Cubic InCuSn from first principles

InCuSn was built from InNiSn (F-43m) by replacing Ni by Cu.

Method
r2SCAN: meta-GGA DFT (our DFT code), gave the structure
HSE06: hybrid DFT (our DFT code), relaxed for itself

Computing times, on virtual CPUs of a shared AMD EPYC server
Method | k-points | One run
r2SCAN (our DFT code) | 11×11×11 | 31 s on 1 CPU
r2SCAN+rVV10 (VASP) | 11×11×11 | not given
OFR2 (VASP) | 11×11×11 | not given
HSE06 (our DFT code) | 9×9×9 | 50 s on 4 CPUs
HSEsol (our DFT code) | 9×9×9 | 50 s on 4 CPUs
One run is the wall time to compute the 3-atom cell from scratch, at fixed geometry with those k-points, plus any analysis of its bands, orbitals and charges, which differs between methods.

The plasma energy is the unscreened one, from the bands' slopes on the Fermi surface, which was sampled on a fine grid of its own, and not on the k-mesh. It is not the plasmon's energy, which is shifted by transitions between bands. Among metals that have been measured, Drude fits to optical data mostly come within 10% of such values for simple and noble metals. They are up to about 40% lower for transition metals and their compounds, and lower still for strongly correlated ones. The resistivity is only the part that phonons cause in a perfect, ordered crystal, by the Boltzmann equation with harmonic phonons and no thermal expansion. In tests, half of 74 compounds measured 1.1 to 2 times r2SCAN's value, or 1.2 to 2.1 times PBEsol's, in part from their defects. A quarter measured more, carbides often several times as much, and a few about a third less than was computed. HSE06 tends to make a metal's bands too wide and its moments too large, so a GGA is often nearer to measurement.

Structure
The crystal is cubic (F-43m). Its primitive cell in POSCAR format:
InCuSn
1.0
0 3.1756 3.1756
3.1756 0 3.1756
3.1756 3.1756 0
Cu In Sn
1 1 1
Direct
0 0 0
0.75 0.75 0.75
0.25 0.25 0.25

Properties
Formation energy (eV/atom): r2SCAN gives −0.011, HSE06 gives −0.023
Volume per atom (Å³): r2SCAN gives 21.35, HSE06 gives 21.77
Resistivity from phonons at 300 K (mean over directions), in μΩ cm: r2SCAN gives 8.03
Drude plasma energy (mean over directions), in eV: r2SCAN gives 7.65

It has no band gap in r2SCAN, and the states at the Fermi level are mainly Sn p and In p. It has none in HSE06 or HSEsol either.

Stability
At 0 K, r2SCAN finds no imaginary vibration in a supercell of 192 atoms.